Magnetic moments of Li2CuCoO3 (P42/mnm)

The starting structure is that of Li3CuO3 (P42/mnm), with Cu replaced by Co, and the Li on one of its sites replaced by Cu.

Method
VASP relaxed the atoms and the lattice in PBE+U, with PBE PAW potentials (Li_sv, O, Co, Cu), a 520 eV cutoff, Gaussian smearing of 0.05 eV, U = 3.32 eV on Co d and 3×3×6 k-points along the computed cell's own vectors. r2SCAN was run once at that geometry, with no U, from the same starting spins. The spins are collinear and spin–orbit coupling is left out, so no moment has an orbital part. An atom's moment is the part within a sphere round it, so the atoms' moments needn't add up to the cell's. In a test, such moments on V to Ni lay typically 0.2 to 0.4 μB from measured ordered moments. In a test, a search of spin orders like the one below ended with antiparallel spins for three in four known antiferromagnets, and with parallel ones for seven in eight ferromagnets.

Computing times, on virtual CPUs of a shared server
Method | k-points | Work | Runs | Total CPU time
PBE+U (VASP) | 3×3×6 | 1 cell of 28 atoms, relaxed | 19 | 54 h
r2SCAN (VASP) | 3×3×6 | 1 cell of 28 atoms, fixed geometry | 1 | 1.7 h
A total includes any relaxation, mostly from another method's geometry, and further runs for band edges, spin states, other properties or references, whose cells and meshes can differ.

A machine-learned potential finds that the relaxed structure, once disturbed, distorts and gains about 5 meV per atom or more. The PBE+U formation energy is against the pure elements, each relaxed by the same method but with no U on Co. It includes the fitted corrections of Wang et al. (2021) that the Materials Project uses: −0.687 eV for each O and −1.638 eV for each Co. In a test on known compounds, such values lay typically 0.05 eV per atom from measured enthalpies, and over 0.18 in one case of ten. It doesn't show whether the crystal is stable against other compounds.

Structure
The crystal is tetragonal (P42/mnm). Its 28-atom cell in POSCAR format:
Li2CuCoO3
1.0
8.7772 0 0
0 8.7772 0
0 0 3.7364
Li O Co Cu
8 12 4 4
Direct
0.1238 0.6069 0
0.1069 0.3762 0.5
0.8931 0.6238 0.5
0.8762 0.3931 0
0.3762 0.1069 0.5
0.6238 0.8931 0.5
0.6069 0.1238 0
0.3931 0.8762 0
0.6005 0.3995 0
0.8995 0.8995 0.5
0.3995 0.6005 0
0.1005 0.1005 0.5
0.3899 0.1696 0
0.6696 0.1101 0.5
0.3304 0.8899 0.5
0.6101 0.8304 0
0.1101 0.6696 0.5
0.8899 0.3304 0.5
0.1696 0.3899 0
0.8304 0.6101 0
0.6197 0.6197 0
0.1197 0.8803 0.5
0.8803 0.1197 0.5
0.3803 0.3803 0
0.3564 0.6436 0.5
0.8564 0.8564 0
0.6436 0.3564 0.5
0.1436 0.1436 0

Spin moments in μB, in the same order of atoms:
PBE+U: 0.00 0.00 0.00 0.00 0.00 0.00 0.00 0.00 −0.05 −0.05 −0.05 −0.05 0.01 0.01 0.01 0.01 0.01 0.01 0.01 0.01 2.07 2.07 2.07 2.07 −0.04 −0.04 −0.04 −0.04
r2SCAN: 0.00 0.00 0.00 0.00 0.00 0.00 0.00 0.00 0.07 0.07 0.07 0.07 0.07 0.07 0.07 0.07 0.07 0.07 0.07 0.07 1.48 1.48 1.48 1.48 0.31 0.31 0.31 0.31

Results
Net spin moment of the 28-atom cell: PBE+U gives 8.00 μB, r2SCAN gives 8.00 μB
Formation energy: PBE+U gives −1.468 eV/atom
Volume: PBE+U gives 10.28 Å³ per atom

In PBE+U the state given has parallel spins, and a gap at the computed k-points. Its spins started with sizes of 0.6 μB on Co and 1 μB on Cu. The crystal was first relaxed from a start with parallel spins, and two other patterns of signs were then tried at that geometry. The first state is the one given. The nearest other had antiparallel spins that cancel, and lay within 1 meV per atom of Co of it, above or below. So small a difference leaves the true order open. The relaxation kept the symmetry of the atoms and their starting spins. Any distortions of under 0.02 Å were then averaged out. r2SCAN reached another spin state than PBE+U did.